Crystal record: TiMo2Ni9 (Fmmm)

TiMo2Ni9 was modelled from NbAl3 (I4/mmm) by replacing 66.7% of the Nb by Mo in an ordered pattern, then replacing Nb by Ti, then replacing Al by Ni.

The DFT code relaxed the cell in r2SCAN, with the DFT code's soft PAW datasets, plane waves to 500 eV, Gaussian smearing of 0.1 eV. A copy was also relaxed with the hybrid HSEsol, PBEsol and the machine-learned potential PET-OMat-S.

Computing times, on virtual CPUs of a shared AMD EPYC server
Method | k-points | One run
r2SCAN | 7×7×7 | 2.1 min on 1 CPU
PBEsol | 7×7×7 | 65 s on 1 CPU
r2SCAN+rVV10 | 7×7×7 | 70 s on 1 CPU
HSEsol | 7×7×7 | 70 s on 12 CPUs
PET-OMat-S | n/a | under 1 s on 1 CPU
One run is the wall time to compute the 12-atom cell from scratch, at fixed geometry with those k-points, plus any analysis of its bands, orbitals and charges, which differs between methods.

The properties listed below are for a state with no moment on Ni. HSEsol tends to make a metal's bands too wide and its moments too large, so a GGA is often nearer to measurement. HSEsol is HSE06's screened hybrid on PBEsol in place of PBE. The density of states is a broadened average over interpolated bands, and can be 20% or more from the value at the Fermi level itself.

Formation energy (eV/atom): r2SCAN gives −0.174, PBEsol gives −0.235, PET-OMat-S gives −0.204
Volume per atom (Å³): r2SCAN gives 11.51, HSEsol gives 11.10, PBEsol gives 11.40, PET-OMat-S gives 11.79
Bulk modulus (GPa): PBEsol gives 244, PET-OMat-S gives 211
Density of states within 0.4 eV of E_F (states/eV per atom): r2SCAN gives 0.65, HSEsol gives 0.40, PBEsol gives 0.68
Shear modulus (GPa): PBEsol gives 107, PET-OMat-S gives 87
Debye temperature from elasticity (K): PBEsol gives 502, PET-OMat-S gives 456
Highest phonon at Γ (cm⁻¹): r2SCAN gives 279, PBEsol gives 282, PET-OMat-S gives 268

It has no band gap in r2SCAN, and the states at the Fermi level are mainly Ni d and Mo d. It has none in HSEsol either.

At 0 K, r2SCAN finds no imaginary vibration at the zone centre.

The crystal is orthorhombic, Fmmm (No. 69), with a = 5.012 Å, b = 7.313 Å, c = 15.079 Å. Its sites are Ni 8i (0, 0, 0.3317), 4a (0, 0, 0), 16j (1/4, 1/4, 0.0839), 8f (1/4, 1/4, 1/4); Mo 8i (0, 0, 0.1653); Ti 4b (0, 0, 1/2).